Relaxed structures: Ti6InGa

In Ti6InGa, a fraction x of the Ga atoms was replaced by Sn. Every composition used one cell of 16 atoms with 2 of these sites, and the atoms and the lattice relaxed.

Ti6InGa (P-6m2), relaxed in PBEsol:
{"group": "P-6m2", "cell": {"a": 5.734, "c": 4.67}, "sites": [["Ga", "1b", 0, 0, 0.5], ["In", "1c", "1/3", "2/3", 0], ["Ti", "3j", 0.3273, 0.1637, 0], ["Ti", "3k", 0.5012, 0.0024, 0.5]]}

Ti6InSn (P-6m2), relaxed in PBEsol:
{"group": "P-6m2", "cell": {"a": 5.836, "c": 4.719}, "sites": [["In", "1c", "1/3", "2/3", 0], ["Sn", "1b", 0, 0, 0.5], ["Ti", "3j", 0.3362, 0.1681, 0], ["Ti", "3k", 0.5027, 0.0055, 0.5]]}
